Relaxed structures: LaAuCu4

In LaAuCu4, every Au atom was replaced by Zn, Ag or Pt. Each began in the structure of LaAuCu4, and the atoms and the lattice relaxed within its symmetry.

LaAuCu4 (F-43m), relaxed in vdW-DF3-opt1 (Quantum ESPRESSO):
{"group": "F-43m", "cell": {"a": 7.191}, "sites": [["Au", "4c", 0.25, 0.25, 0.25], ["Cu", "16e", 0.1232, 0.1232, 0.6232], ["La", "4a", 0, 0, 0]]}

LaAuCu4 (F-43m), relaxed in LDA (Quantum ESPRESSO):
{"group": "F-43m", "cell": {"a": 7.084}, "sites": [["Au", "4c", 0.25, 0.25, 0.25], ["Cu", "16e", 0.1232, 0.1232, 0.6232], ["La", "4a", 0, 0, 0]]}

LaAuCu4 (F-43m), relaxed in r2SCAN+SOC (our DFT code):
{"group": "F-43m", "cell": {"a": 7.233}, "sites": [["Au", "4c", 0.25, 0.25, 0.25], ["Cu", "16e", 0.123, 0.123, 0.623], ["La", "4a", 0, 0, 0]]}

LaAuCu4 (F-43m), relaxed in WC (SIESTA):
{"group": "F-43m", "cell": {"a": 7.166}, "sites": [["Au", "4c", 0.25, 0.25, 0.25], ["Cu", "16e", 0.1231, 0.1231, 0.6231], ["La", "4a", 0, 0, 0]]}

LaZnCu4 (F-43m), relaxed in PBEsol (our DFT code):
{"group": "F-43m", "cell": {"a": 7.153}, "sites": [["Cu", "16e", 0.1229, 0.1229, 0.6229], ["La", "4a", 0, 0, 0], ["Zn", "4c", 0.25, 0.25, 0.25]]}

LaZnCu4 (F-43m), relaxed in vdW-DF3-opt1 (Quantum ESPRESSO):
{"group": "F-43m", "cell": {"a": 7.162}, "sites": [["Cu", "16e", 0.1228, 0.1228, 0.6228], ["La", "4a", 0, 0, 0], ["Zn", "4c", 0.25, 0.25, 0.25]]}

LaZnCu4 (F-43m), relaxed in LDA (Quantum ESPRESSO):
{"group": "F-43m", "cell": {"a": 7.054}, "sites": [["Cu", "16e", 0.1228, 0.1228, 0.6228], ["La", "4a", 0, 0, 0], ["Zn", "4c", 0.25, 0.25, 0.25]]}

LaZnCu4 (F-43m), relaxed in r2SCAN+SOC (our DFT code):
{"group": "F-43m", "cell": {"a": 7.213}, "sites": [["Cu", "16e", 0.1226, 0.1226, 0.6226], ["La", "4a", 0, 0, 0], ["Zn", "4c", 0.25, 0.25, 0.25]]}

LaZnCu4 (F-43m), relaxed in HSE06 (our DFT code):
{"group": "F-43m", "cell": {"a": 7.305}, "sites": [["Cu", "16e", 0.1225, 0.1225, 0.6225], ["La", "4a", 0, 0, 0], ["Zn", "4c", 0.25, 0.25, 0.25]]}

LaAgCu4 (F-43m), relaxed in PBEsol (our DFT code):
{"group": "F-43m", "cell": {"a": 7.187}, "sites": [["Ag", "4c", 0.25, 0.25, 0.25], ["Cu", "16e", 0.123, 0.123, 0.623], ["La", "4a", 0, 0, 0]]}

LaAgCu4 (F-43m), relaxed in vdW-DF3-opt1 (Quantum ESPRESSO):
{"group": "F-43m", "cell": {"a": 7.202}, "sites": [["Ag", "4c", 0.25, 0.25, 0.25], ["Cu", "16e", 0.1229, 0.1229, 0.6229], ["La", "4a", 0, 0, 0]]}

LaAgCu4 (F-43m), relaxed in LDA (Quantum ESPRESSO):
{"group": "F-43m", "cell": {"a": 7.093}, "sites": [["Ag", "4c", 0.25, 0.25, 0.25], ["Cu", "16e", 0.1229, 0.1229, 0.6229], ["La", "4a", 0, 0, 0]]}

LaAgCu4 (F-43m), relaxed in r2SCAN+SOC (our DFT code):
{"group": "F-43m", "cell": {"a": 7.255}, "sites": [["Ag", "4c", 0.25, 0.25, 0.25], ["Cu", "16e", 0.1226, 0.1226, 0.6226], ["La", "4a", 0, 0, 0]]}

LaAgCu4 (F-43m), relaxed in HSE06 (our DFT code):
{"group": "F-43m", "cell": {"a": 7.339}, "sites": [["Ag", "4c", 0.25, 0.25, 0.25], ["Cu", "16e", 0.1226, 0.1226, 0.6226], ["La", "4a", 0, 0, 0]]}

LaPtCu4 (F-43m), relaxed in vdW-DF3-opt1 (Quantum ESPRESSO):
{"group": "F-43m", "cell": {"a": 7.119}, "sites": [["Cu", "16e", 0.1235, 0.1235, 0.6235], ["La", "4a", 0, 0, 0], ["Pt", "4c", 0.25, 0.25, 0.25]]}

LaPtCu4 (F-43m), relaxed in LDA (Quantum ESPRESSO):
{"group": "F-43m", "cell": {"a": 7.017}, "sites": [["Cu", "16e", 0.1235, 0.1235, 0.6235], ["La", "4a", 0, 0, 0], ["Pt", "4c", 0.25, 0.25, 0.25]]}

LaPtCu4 (F-43m), relaxed in WC (SIESTA):
{"group": "F-43m", "cell": {"a": 7.109}, "sites": [["Cu", "16e", 0.1235, 0.1235, 0.6235], ["La", "4a", 0, 0, 0], ["Pt", "4c", 0.25, 0.25, 0.25]]}

LaZnCu4 (F-43m), held on the lattice of LaAuCu4, relaxed in r2SCAN (our DFT code):
{"group": "F-43m", "cell": {"a": 7.239}, "sites": [["Cu", "16e", 0.1225, 0.1225, 0.6225], ["La", "4a", 0, 0, 0], ["Zn", "4c", 0.25, 0.25, 0.25]]}

LaZnCu4 (F-43m), held on the lattice of LaAuCu4, relaxed in PBEsol (our DFT code):
{"group": "F-43m", "cell": {"a": 7.173}, "sites": [["Cu", "16e", 0.1228, 0.1228, 0.6228], ["La", "4a", 0, 0, 0], ["Zn", "4c", 0.25, 0.25, 0.25]]}

LaZnCu4 (F-43m), held on the lattice of LaAuCu4, relaxed in vdW-DF3-opt1 (Quantum ESPRESSO):
{"group": "F-43m", "cell": {"a": 7.191}, "sites": [["Cu", "16e", 0.1228, 0.1228, 0.6228], ["La", "4a", 0, 0, 0], ["Zn", "4c", 0.25, 0.25, 0.25]]}

LaZnCu4 (F-43m), held on the lattice of LaAuCu4, relaxed in LDA (Quantum ESPRESSO):
{"group": "F-43m", "cell": {"a": 7.084}, "sites": [["Cu", "16e", 0.1228, 0.1228, 0.6228], ["La", "4a", 0, 0, 0], ["Zn", "4c", 0.25, 0.25, 0.25]]}

LaZnCu4 (F-43m), held on the lattice of LaAuCu4, relaxed in r2SCAN+SOC (our DFT code):
{"group": "F-43m", "cell": {"a": 7.233}, "sites": [["Cu", "16e", 0.1225, 0.1225, 0.6225], ["La", "4a", 0, 0, 0], ["Zn", "4c", 0.25, 0.25, 0.25]]}

LaZnCu4 (F-43m), held on the lattice of LaAuCu4, relaxed in HSE06 (our DFT code):
{"group": "F-43m", "cell": {"a": 7.303}, "sites": [["Cu", "16e", 0.1225, 0.1225, 0.6225], ["La", "4a", 0, 0, 0], ["Zn", "4c", 0.25, 0.25, 0.25]]}
